ZrNbSe3Te (Pm)

This crystal was built from HfTaSe3Te (Pm; itself made from HfSe2 by substitution) by replacing Ta by Nb, then replacing Hf by Zr.

How was it computed?
r2SCAN+rVV10: meta-GGA DFT (our DFT code), gave the structure
HSE06: hybrid DFT (our DFT code), at the r2SCAN+rVV10 geometry
rVV10: plane-wave DFT (our DFT code), relaxed for itself

Computing times, on virtual CPUs of a shared AMD EPYC server
Method | k-points | One run
r2SCAN+rVV10 (our DFT code) | 5×8×3 | 2.4 min on 2 CPUs
rVV10 (our DFT code) | 5×8×3 | 2.5 min on 1 CPU
revTPSS (VASP) | 5×8×3 | not given
HSE06 (our DFT code) | 5×8×3 | 5.2 min on 8 CPUs
One run is the wall time to compute the 12-atom cell from scratch, at fixed geometry with those k-points, plus any analysis of its bands, orbitals and charges, which differs between methods.

HSE06 tends to make a metal's bands too wide and its moments too large, so a GGA is often nearer to measurement. The density of states is a broadened average over interpolated bands, and can be 20% or more from the value at the Fermi level itself.

Where are the atoms?
The crystal is monoclinic, Pm (No. 6), with a = 6.369 Å, b = 3.669 Å, c = 12.753 Å, β = 90.1°. Its sites are Se 1b (0.157, 1/2, 0.6351), 1a (0.325, 0, 0.8680), 1b (0.159, 1/2, 0.1189), 1a (0.677, 0, 0.6387), 1b (0.841, 1/2, 0.8699), 1a (0.674, 0, 0.1205); Te 1a (0.329, 0, 0.3645), 1b (0.837, 1/2, 0.3661); Zr 1b (0.500, 1/2, 0.9941), 1b (0.501, 1/2, 0.5175); Nb 1a (0.000, 0, 0.9945), 1a (0.001, 0, 0.5121).

What is known of its stability?
At 0 K, rVV10 finds no imaginary vibration at the zone centre.

What does the calculation predict?
Property | r2SCAN+rVV10 | HSE06 | rVV10
Formation energy (eV/atom) | −1.109 | n/a | −0.904
Volume per atom (Å³) | 24.84 | n/a | 25.43
Bulk modulus (GPa) | 37 | n/a | 38
Density of states within 0.4 eV of E_F (states/eV per atom) | 0.49 | 0.41 | 0.55
Shear modulus (GPa) | 26 | n/a | 24

It has no band gap in r2SCAN+rVV10. It has none in HSE06 either.